Relaxed structures: Ti2Ru3Sb2

One point defect at a time was put into Ti2Ru3Sb2: Ti vacancy (7-fold site); Ru vacancy (site 2 of 3); Ti-on-Ru antisite (site 2 of 3). The perfect cell has 28 atoms. Its lattice was held, and the atoms relaxed.

Ti2Ru3Sb2 (R3m), relaxed in r2SCAN+D3(BJ)-ATM:
{"group": "R3m", "cell": {"a": 4.363, "c": 21.208}, "sites": [["Ru", "3a", 0, 0, 0.1279], ["Ru", "3a", 0, 0, 0.3816], ["Ru", "3a", 0, 0, 0.8761], ["Sb", "3a", 0, 0, 0.2577], ["Sb", "3a", 0, 0, 0.7473], ["Ti", "3a", 0, 0, 0.0001], ["Ti", "3a", 0, 0, 0.5079]]}

A neutral Ti vacancy (7-fold site) in Ti2Ru3Sb2 (R3m), 28-atom cell, relaxed in r2SCAN:
{"group": "R3m", "cell": {"a": 8.75, "c": 21.271}, "sites": [["Ru", "3a", 0, 0, 0.122], ["Ru", "3a", 0, 0, 0.3736], ["Ru", "3a", 0, 0, 0.6227], ["Ru", "9b", 0.0015, 0.5008, 0.1183], ["Ru", "9b", 0.0025, 0.5012, 0.6238], ["Ru", "9b", 0.0056, 0.5028, 0.372], ["Sb", "3a", 0, 0, 0.2439], ["Sb", "3a", 0, 0, 0.7519], ["Sb", "9b", 0.0046, 0.5023, 0.7514], ["Sb", "9b", 0.1671, 0.3341, 0.5762], ["Ti", "3a", 0, 0, 0.4999], ["Ti", "9b", 0.0002, 0.5001, 0.9922], ["Ti", "9b", 0.0008, 0.5004, 0.4993]]}

A neutral Ti vacancy (7-fold site) in Ti2Ru3Sb2 (R3m), 28-atom cell, relaxed in PBEsol:
{"group": "R3m", "cell": {"a": 8.708, "c": 21.134}, "sites": [["Ru", "3a", 0, 0, 0.1229], ["Ru", "3a", 0, 0, 0.6213], ["Ru", "3a", 0, 0, 0.8738], ["Ru", "9b", 0.0013, 0.5007, 0.6181], ["Ru", "9b", 0.0022, 0.5011, 0.1241], ["Ru", "9b", 0.0044, 0.5022, 0.8718], ["Sb", "3a", 0, 0, 0.2521], ["Sb", "3a", 0, 0, 0.7437], ["Sb", "9b", 0.0042, 0.5021, 0.2518], ["Sb", "9b", 0.1675, 0.335, 0.0761], ["Ti", "3a", 0, 0, 0.0002], ["Ti", "9b", 0.0003, 0.5002, 0.4917], ["Ti", "9b", 0.0008, 0.5004, 0.9996]]}

A neutral Ti vacancy (7-fold site) in Ti2Ru3Sb2 (R3m), 28-atom cell, relaxed in r2SCAN+D3(BJ)-ATM:
{"group": "R3m", "cell": {"a": 8.726, "c": 21.208}, "sites": [["Ru", "3a", 0, 0, 0.1219], ["Ru", "3a", 0, 0, 0.3736], ["Ru", "3a", 0, 0, 0.6227], ["Ru", "9b", 0.0015, 0.5008, 0.1183], ["Ru", "9b", 0.0029, 0.5015, 0.6239], ["Ru", "9b", 0.0052, 0.5026, 0.3719], ["Sb", "3a", 0, 0, 0.2439], ["Sb", "3a", 0, 0, 0.752], ["Sb", "9b", 0.0046, 0.5023, 0.7515], ["Sb", "9b", 0.1672, 0.3344, 0.5762], ["Ti", "3a", 0, 0, 0.5], ["Ti", "9b", 0.0002, 0.5001, 0.992], ["Ti", "9b", 0.0008, 0.5004, 0.4994]]}

A neutral Ru vacancy (site 2 of 3) in Ti2Ru3Sb2 (R3m), 28-atom cell, relaxed in r2SCAN:
{"group": "R3m", "cell": {"a": 8.75, "c": 21.271}, "sites": [["Ru", "3a", 0, 0, 0.3735], ["Ru", "3a", 0, 0, 0.623], ["Ru", "9b", 0, 0.5, 0.1177], ["Ru", "9b", 0.0016, 0.5008, 0.6242], ["Ru", "9b", 0.0018, 0.5009, 0.3719], ["Sb", "3a", 0, 0, 0.24], ["Sb", "3a", 0, 0, 0.7521], ["Sb", "9b", 0.0007, 0.5004, 0.242], ["Sb", "9b", 0.0161, 0.5081, 0.7546], ["Ti", "3a", 0, 0, 0.4986], ["Ti", "3a", 0, 0, 0.995], ["Ti", "9b", 0.0018, 0.5009, 0.9924], ["Ti", "9b", 0.1671, 0.3342, 0.8323]]}

A neutral Ru vacancy (site 2 of 3) in Ti2Ru3Sb2 (R3m), 28-atom cell, relaxed in PBEsol:
{"group": "R3m", "cell": {"a": 8.708, "c": 21.134}, "sites": [["Ru", "3a", 0, 0, 0.1233], ["Ru", "3a", 0, 0, 0.8735], ["Ru", "9b", 0.0008, 0.5004, 0.6172], ["Ru", "9b", 0.0014, 0.5007, 0.1244], ["Ru", "9b", 0.0019, 0.5009, 0.8717], ["Sb", "3a", 0, 0, 0.2525], ["Sb", "3a", 0, 0, 0.7395], ["Sb", "9b", 0.0011, 0.5006, 0.7417], ["Sb", "9b", 0.0187, 0.5094, 0.2555], ["Ti", "3a", 0, 0, 0.4946], ["Ti", "3a", 0, 0, 0.9983], ["Ti", "9b", 0.0025, 0.5012, 0.4921], ["Ti", "9b", 0.1667, 0.3334, 0.3327]]}

A neutral Ru vacancy (site 2 of 3) in Ti2Ru3Sb2 (R3m), 28-atom cell, relaxed in r2SCAN+D3(BJ)-ATM:
{"group": "R3m", "cell": {"a": 8.726, "c": 21.208}, "sites": [["Ru", "3a", 0, 0, 0.3734], ["Ru", "3a", 0, 0, 0.623], ["Ru", "9b", 0.0002, 0.5001, 0.1177], ["Ru", "9b", 0.0015, 0.5007, 0.6242], ["Ru", "9b", 0.0018, 0.5009, 0.3718], ["Sb", "3a", 0, 0, 0.2397], ["Sb", "3a", 0, 0, 0.7523], ["Sb", "9b", 0.0006, 0.5003, 0.2419], ["Sb", "9b", 0.0166, 0.5083, 0.7548], ["Ti", "3a", 0, 0, 0.4986], ["Ti", "3a", 0, 0, 0.995], ["Ti", "9b", 0.0019, 0.501, 0.9923], ["Ti", "9b", 0.1673, 0.3346, 0.8324]]}

A neutral Ti-on-Ru antisite (site 2 of 3) in Ti2Ru3Sb2 (R3m), 28-atom cell, spin-polarized, relaxed in r2SCAN:
{"group": "R3m", "cell": {"a": 8.75, "c": 21.271}, "sites": [["Ru", "3a", 0, 0, 0.3716], ["Ru", "3a", 0, 0, 0.6231], ["Ru", "9b", 0.0005, 0.5002, 0.6244], ["Ru", "9b", 0.1669, 0.3338, 0.7059], ["Ru", "9b", 0.1674, 0.3347, 0.4518], ["Sb", "3a", 0, 0, 0.2427], ["Sb", "3a", 0, 0, 0.752], ["Sb", "9b", 0.0012, 0.5006, 0.2426], ["Sb", "9b", 0.169, 0.3381, 0.0864], ["Ti", "3a", 0, 0, 0.1152], ["Ti", "3a", 0, 0, 0.5004], ["Ti", "3a", 0, 0, 0.9876], ["Ti", "9b", 0.0039, 0.5019, 0.5005], ["Ti", "9b", 0.1676, 0.3351, 0.326]]}

A neutral Ti-on-Ru antisite (site 2 of 3) in Ti2Ru3Sb2 (R3m), 28-atom cell, spin-polarized, relaxed in r2SCAN+D3(BJ)-ATM:
{"group": "R3m", "cell": {"a": 8.726, "c": 21.208}, "sites": [["Ru", "3a", 0, 0, 0.3716], ["Ru", "3a", 0, 0, 0.6231], ["Ru", "9b", 0.0004, 0.5002, 0.6244], ["Ru", "9b", 0.1669, 0.3338, 0.7059], ["Ru", "9b", 0.1674, 0.3347, 0.4518], ["Sb", "3a", 0, 0, 0.2426], ["Sb", "3a", 0, 0, 0.7522], ["Sb", "9b", 0.0011, 0.5006, 0.2425], ["Sb", "9b", 0.169, 0.338, 0.0865], ["Ti", "3a", 0, 0, 0.1152], ["Ti", "3a", 0, 0, 0.5005], ["Ti", "3a", 0, 0, 0.9876], ["Ti", "9b", 0.0036, 0.5018, 0.5006], ["Ti", "9b", 0.1675, 0.3351, 0.3259]]}
